Relaxed structures: V3Cr5

In V3Cr5, every V atom was replaced by Ti, Mn or Nb. Each began in the structure of V3Cr5, and the atoms and the lattice relaxed within its symmetry.

V3Cr5 (Im-3m), relaxed in PBEsol (Quantum ESPRESSO):
{"group": "Im-3m", "cell": {"a": 5.72}, "sites": [["Cr", "2a", 0, 0, 0], ["Cr", "8c", 0.25, 0.25, 0.25], ["V", "6b", 0, 0, 0.5]]}

V3Cr5 (Im-3m), relaxed in r2SCAN (GPAW):
{"group": "Im-3m", "cell": {"a": 5.77}, "sites": [["Cr", "2a", 0, 0, 0], ["Cr", "8c", 0.25, 0.25, 0.25], ["V", "6b", 0, 0, 0.5]]}

Ti3Cr5 (Im-3m), spin-polarized, relaxed in r2SCAN (GPAW) (doubtful):
{"group": "Im-3m", "cell": {"a": 6.133}, "sites": [["Cr", "2a", 0, 0, 0], ["Cr", "8c", 0.25, 0.25, 0.25], ["Ti", "6b", 0, 0, 0.5]]}

Mn3Cr5 (Im-3m), relaxed in r2SCAN (GPAW):
{"group": "Im-3m", "cell": {"a": 5.616}, "sites": [["Cr", "2a", 0, 0, 0], ["Cr", "8c", 0.25, 0.25, 0.25], ["Mn", "6b", 0, 0, 0.5]]}

Nb3Cr5 (Im-3m), relaxed in r2SCAN (GPAW):
{"group": "Im-3m", "cell": {"a": 6.059}, "sites": [["Cr", "2a", 0, 0, 0], ["Cr", "8c", 0.25, 0.25, 0.25], ["Nb", "6b", 0, 0, 0.5]]}

Ti3Cr5 (Im-3m), held on the lattice of V3Cr5, spin-polarized, relaxed in PBEsol (Quantum ESPRESSO):
{"group": "Im-3m", "cell": {"a": 5.72}, "sites": [["Cr", "2a", 0, 0, 0], ["Cr", "8c", 0.25, 0.25, 0.25], ["Ti", "6b", 0, 0, 0.5]]}

Ti3Cr5 (Im-3m), held on the lattice of V3Cr5, spin-polarized, relaxed in r2SCAN (GPAW) (doubtful):
{"group": "Im-3m", "cell": {"a": 5.77}, "sites": [["Cr", "2a", 0, 0, 0], ["Cr", "8c", 0.25, 0.25, 0.25], ["Ti", "6b", 0, 0, 0.5]]}
